Relaxed structures: ZrNb2CN2

In ZrNb2CN2, every Zr atom was replaced by Ti or V. Each began in the structure of ZrNb2CN2, and the atoms and the lattice relaxed within its symmetry.

ZrNb2CN2 (I4/mmm), relaxed in r2SCAN:
{"group": "I4/mmm", "cell": {"a": 3.194, "c": 13.453}, "sites": [["C", "2a", 0, 0, 0], ["N", "4e", 0, 0, 0.3291], ["Nb", "4e", 0, 0, 0.1593], ["Zr", "2b", 0, 0, 0.5]]}

ZrNb2CN2 (I4/mmm), relaxed in r2SCAN+D3(BJ)+SOC:
{"group": "I4/mmm", "cell": {"a": 3.182, "c": 13.404}, "sites": [["C", "2a", 0, 0, 0], ["N", "4e", 0, 0, 0.329], ["Nb", "4e", 0, 0, 0.1595], ["Zr", "2b", 0, 0, 0.5]]}

TiNb2CN2 (I4/mmm), relaxed in r2SCAN+D3(BJ)+SOC:
{"group": "I4/mmm", "cell": {"a": 3.083, "c": 13.258}, "sites": [["C", "2a", 0, 0, 0], ["N", "4e", 0, 0, 0.333], ["Nb", "4e", 0, 0, 0.1551], ["Ti", "2b", 0, 0, 0.5]]}

VNb2CN2 (I4/mmm), relaxed in r2SCAN+D3(BJ)+SOC:
{"group": "I4/mmm", "cell": {"a": 3.048, "c": 13.279}, "sites": [["C", "2a", 0, 0, 0], ["N", "4e", 0, 0, 0.3331], ["Nb", "4e", 0, 0, 0.152], ["V", "2b", 0, 0, 0.5]]}

VNb2CN2 (I4/mmm), held on the lattice of ZrNb2CN2, relaxed in r2SCAN:
{"group": "I4/mmm", "cell": {"a": 3.194, "c": 13.453}, "sites": [["C", "2a", 0, 0, 0], ["N", "4e", 0, 0, 0.3359], ["Nb", "4e", 0, 0, 0.1514], ["V", "2b", 0, 0, 0.5]]}

VNb2CN2 (I4/mmm), held on the lattice of ZrNb2CN2, relaxed in PBEsol:
{"group": "I4/mmm", "cell": {"a": 3.17, "c": 13.332}, "sites": [["C", "2a", 0, 0, 0], ["N", "4e", 0, 0, 0.3365], ["Nb", "4e", 0, 0, 0.1533], ["V", "2b", 0, 0, 0.5]]}

VNb2CN2 (I4/mmm), held on the lattice of ZrNb2CN2, relaxed in r2SCAN+D3(BJ)+SOC:
{"group": "I4/mmm", "cell": {"a": 3.182, "c": 13.404}, "sites": [["C", "2a", 0, 0, 0], ["N", "4e", 0, 0, 0.3355], ["Nb", "4e", 0, 0, 0.1518], ["V", "2b", 0, 0, 0.5]]}
